Relaxed structures: Cu2SiSe3

Hydrostatic pressure was applied to Cu2SiSe3. The atoms and the lattice relaxed at each pressure.

Cu2SiSe3 (Imm2), relaxed in optB86b-vdW (VASP):
{"group": "Imm2", "cell": {"a": 3.93, "b": 11.589, "c": 5.536}, "sites": [["Cu", "4d", 0, 0.3355, 0.9991], ["Se", "2b", 0, 0.5, 0.2708], ["Se", "4d", 0, 0.1666, 0.2545], ["Si", "2a", 0, 0, 0.0329]]}

Cu2SiSe3 (Imm2), relaxed in r2SCAN+D3(BJ)+SOC (our DFT code):
{"group": "Imm2", "cell": {"a": 3.863, "b": 11.483, "c": 5.503}, "sites": [["Cu", "4d", 0, 0.3359, 0.0007], ["Se", "2b", 0, 0.5, 0.2713], ["Se", "4d", 0, 0.1659, 0.252], ["Si", "2a", 0, 0, 0.0342]]}

Cu2SiSe3 (Imm2), relaxed in mBEEF (VASP):
{"group": "Imm2", "cell": {"a": 3.88, "b": 11.559, "c": 5.565}, "sites": [["Cu", "4d", 0, 0.3373, 0.0017], ["Se", "2b", 0, 0.5, 0.7227], ["Se", "4d", 0, 0.1649, 0.7498], ["Si", "2a", 0, 0, 0.9633]]}

Cu2SiSe3 (Imm2), relaxed in HSEsol (our DFT code):
{"group": "Imm2", "cell": {"a": 3.822, "b": 11.488, "c": 5.547}, "sites": [["Cu", "4d", 0, 0.3363, 0.0017], ["Se", "2b", 0, 0.5, 0.2743], ["Se", "4d", 0, 0.165, 0.2487], ["Si", "2a", 0, 0, 0.036]]}

Cu2SiSe3 (Imm2), relaxed in optB88-vdW (SIESTA):
{"group": "Imm2", "cell": {"a": 4.004, "b": 11.766, "c": 5.634}, "sites": [["Cu", "4d", 0, 0.3356, 0.0017], ["Se", "2b", 0, 0.5, 0.7272], ["Se", "4d", 0, 0.166, 0.7458], ["Si", "2a", 0, 0, 0.9669]]}

Cu2SiSe3 (Imm2), at 0.5 GPa, relaxed in r2SCAN (our DFT code):
{"group": "Imm2", "cell": {"a": 3.879, "b": 11.524, "c": 5.523}, "sites": [["Cu", "4d", 0, 0.3358, 0.9994], ["Se", "2b", 0, 0.5, 0.7283], ["Se", "4d", 0, 0.1656, 0.7481], ["Si", "2a", 0, 0, 0.9657]]}

Cu2SiSe3 (Imm2), at 0.5 GPa, relaxed in PBEsol (our DFT code):
{"group": "Imm2", "cell": {"a": 3.884, "b": 11.445, "c": 5.448}, "sites": [["Cu", "4d", 0, 0.3358, 0.9991], ["Se", "2b", 0, 0.5, 0.2689], ["Se", "4d", 0, 0.1675, 0.2556], ["Si", "2a", 0, 0, 0.0327]]}

Cu2SiSe3 (Imm2), at 0.5 GPa, relaxed in HSE06 (our DFT code):
{"group": "Imm2", "cell": {"a": 3.848, "b": 11.592, "c": 5.619}, "sites": [["Cu", "4d", 0, 0.3365, 0.0016], ["Se", "2b", 0, 0.5, 0.2773], ["Se", "4d", 0, 0.164, 0.2469], ["Si", "2a", 0, 0, 0.0366]]}

Cu2SiSe3 (Imm2), at 0.5 GPa, relaxed in HSEsol (our DFT code):
{"group": "Imm2", "cell": {"a": 3.813, "b": 11.463, "c": 5.535}, "sites": [["Cu", "4d", 0, 0.3364, 0.0019], ["Se", "2b", 0, 0.5, 0.274], ["Se", "4d", 0, 0.1652, 0.2487], ["Si", "2a", 0, 0, 0.0359]]}

Cu2SiSe3 (Imm2), at 0.5 GPa, relaxed in optB88-vdW (SIESTA):
{"group": "Imm2", "cell": {"a": 3.994, "b": 11.734, "c": 5.618}, "sites": [["Cu", "4d", 0, 0.3357, 0.0018], ["Se", "2b", 0, 0.5, 0.7271], ["Se", "4d", 0, 0.1662, 0.7457], ["Si", "2a", 0, 0, 0.9668]]}

Cu2SiSe3 (Imm2), at 1 GPa, relaxed in r2SCAN (our DFT code):
{"group": "Imm2", "cell": {"a": 3.869, "b": 11.5, "c": 5.511}, "sites": [["Cu", "4d", 0, 0.3359, 0.9993], ["Se", "2b", 0, 0.5, 0.7285], ["Se", "4d", 0, 0.1658, 0.7481], ["Si", "2a", 0, 0, 0.9658]]}

Cu2SiSe3 (Imm2), at 1 GPa, relaxed in PBEsol (our DFT code):
{"group": "Imm2", "cell": {"a": 3.875, "b": 11.421, "c": 5.436}, "sites": [["Cu", "4d", 0, 0.3359, 0.9991], ["Se", "2b", 0, 0.5, 0.2689], ["Se", "4d", 0, 0.1676, 0.2556], ["Si", "2a", 0, 0, 0.0327]]}

Cu2SiSe3 (Imm2), at 1 GPa, relaxed in HSE06 (our DFT code):
{"group": "Imm2", "cell": {"a": 3.838, "b": 11.565, "c": 5.606}, "sites": [["Cu", "4d", 0, 0.3366, 0.0018], ["Se", "2b", 0, 0.5, 0.2769], ["Se", "4d", 0, 0.1642, 0.247], ["Si", "2a", 0, 0, 0.0365]]}

Cu2SiSe3 (Imm2), at 1 GPa, relaxed in HSEsol (our DFT code):
{"group": "Imm2", "cell": {"a": 3.804, "b": 11.44, "c": 5.524}, "sites": [["Cu", "4d", 0, 0.3365, 0.002], ["Se", "2b", 0, 0.5, 0.2737], ["Se", "4d", 0, 0.1653, 0.2487], ["Si", "2a", 0, 0, 0.0358]]}

Cu2SiSe3 (Imm2), at 1 GPa, relaxed in optB88-vdW (SIESTA):
{"group": "Imm2", "cell": {"a": 3.984, "b": 11.701, "c": 5.603}, "sites": [["Cu", "4d", 0, 0.3359, 0.9981], ["Se", "2b", 0, 0.5, 0.2729], ["Se", "4d", 0, 0.1665, 0.2543], ["Si", "2a", 0, 0, 0.0333]]}

Cu2SiSe3 (Imm2), at 2 GPa, relaxed in r2SCAN (our DFT code):
{"group": "Imm2", "cell": {"a": 3.851, "b": 11.454, "c": 5.49}, "sites": [["Cu", "4d", 0, 0.3361, 0.0008], ["Se", "2b", 0, 0.5, 0.2713], ["Se", "4d", 0, 0.166, 0.2519], ["Si", "2a", 0, 0, 0.0342]]}

Cu2SiSe3 (Imm2), at 2 GPa, relaxed in PBEsol (our DFT code):
{"group": "Imm2", "cell": {"a": 3.86, "b": 11.377, "c": 5.414}, "sites": [["Cu", "4d", 0, 0.3361, 0.9991], ["Se", "2b", 0, 0.5, 0.2688], ["Se", "4d", 0, 0.1679, 0.2556], ["Si", "2a", 0, 0, 0.0328]]}

Cu2SiSe3 (Imm2), at 2 GPa, relaxed in optB86b-vdW (VASP):
{"group": "Imm2", "cell": {"a": 3.893, "b": 11.486, "c": 5.487}, "sites": [["Cu", "4d", 0, 0.336, 0.9992], ["Se", "2b", 0, 0.5, 0.2705], ["Se", "4d", 0, 0.1672, 0.2545], ["Si", "2a", 0, 0, 0.033]]}

Cu2SiSe3 (Imm2), at 2 GPa, relaxed in r2SCAN+D3(BJ)+SOC (our DFT code):
{"group": "Imm2", "cell": {"a": 3.827, "b": 11.393, "c": 5.461}, "sites": [["Cu", "4d", 0, 0.3364, 0.0011], ["Se", "2b", 0, 0.5, 0.2707], ["Se", "4d", 0, 0.1664, 0.252], ["Si", "2a", 0, 0, 0.0341]]}

Cu2SiSe3 (Imm2), at 2 GPa, relaxed in HSE06 (our DFT code):
{"group": "Imm2", "cell": {"a": 3.82, "b": 11.514, "c": 5.58}, "sites": [["Cu", "4d", 0, 0.3368, 0.9979], ["Se", "2b", 0, 0.5, 0.7237], ["Se", "4d", 0, 0.1646, 0.7529], ["Si", "2a", 0, 0, 0.9638]]}

Cu2SiSe3 (Imm2), at 2 GPa, relaxed in HSEsol (our DFT code):
{"group": "Imm2", "cell": {"a": 3.789, "b": 11.396, "c": 5.502}, "sites": [["Cu", "4d", 0, 0.3367, 0.0022], ["Se", "2b", 0, 0.5, 0.2732], ["Se", "4d", 0, 0.1656, 0.2489], ["Si", "2a", 0, 0, 0.0356]]}

Cu2SiSe3 (Imm2), at 2 GPa, relaxed in optB88-vdW (SIESTA):
{"group": "Imm2", "cell": {"a": 3.96, "b": 11.648, "c": 5.582}, "sites": [["Cu", "4d", 0, 0.3361, 0.9986], ["Se", "2b", 0, 0.5, 0.2725], ["Se", "4d", 0, 0.1667, 0.254], ["Si", "2a", 0, 0, 0.0332]]}
